Relaxed structures: GeSiO4

A uniaxial stress strained GeSiO4 along [100]. Positive strain is tensile. Indices refer to the conventional cell of the ordered crystal (Cmmm). On the tetragonal axes of the simpler crystal in which Si and Ge aren't told apart, [100] is of the type <110>. The atoms and the rest of the lattice relaxed, so that the only stress is the imposed one.

GeSiO4 (Cmmm), -2% uniaxial strain along [100], relaxed in PBEsol (VASP):
{"group": "Cmmm", "cell": {"a": 5.941, "b": 6.118, "c": 2.806}, "sites": [["Ge", "2c", 0, 0.5, 0.5], ["O", "4g", 0.2036, 0.5, 0], ["O", "4j", 0, 0.1866, 0.5], ["Si", "2a", 0, 0, 0]]}

GeSiO4 (Cmmm), -1% uniaxial strain along [100], relaxed in PBEsol (VASP):
{"group": "Cmmm", "cell": {"a": 6.002, "b": 6.124, "c": 2.795}, "sites": [["Ge", "2c", 0, 0.5, 0.5], ["O", "4g", 0.2034, 0.5, 0], ["O", "4j", 0, 0.1863, 0.5], ["Si", "2a", 0, 0, 0]]}

GeSiO4 (Cmmm), +1% uniaxial strain along [100], relaxed in PBEsol (VASP):
{"group": "Cmmm", "cell": {"a": 6.123, "b": 6.136, "c": 2.775}, "sites": [["Ge", "2c", 0, 0.5, 0.5], ["O", "4g", 0.2028, 0.5, 0], ["O", "4j", 0, 0.1855, 0.5], ["Si", "2a", 0, 0, 0]]}

GeSiO4 (Cmmm), +2% uniaxial strain along [100], relaxed in PBEsol (VASP):
{"group": "Cmmm", "cell": {"a": 6.142, "b": 6.183, "c": 2.766}, "sites": [["Ge", "2c", 0, 0.5, 0.5], ["O", "4h", 0.1851, 0, 0.5], ["O", "4i", 0, 0.2978, 0], ["Si", "2a", 0, 0, 0]]}

GeSiO4 (Cmmm), +2% uniaxial strain along [100], other dimensions held, relaxed in PBEsol (VASP):
{"group": "Cmmm", "cell": {"a": 6.129, "b": 6.183, "c": 2.785}, "sites": [["Ge", "2c", 0, 0.5, 0.5], ["O", "4h", 0.1852, 0, 0.5], ["O", "4i", 0, 0.2977, 0], ["Si", "2a", 0, 0, 0]]}
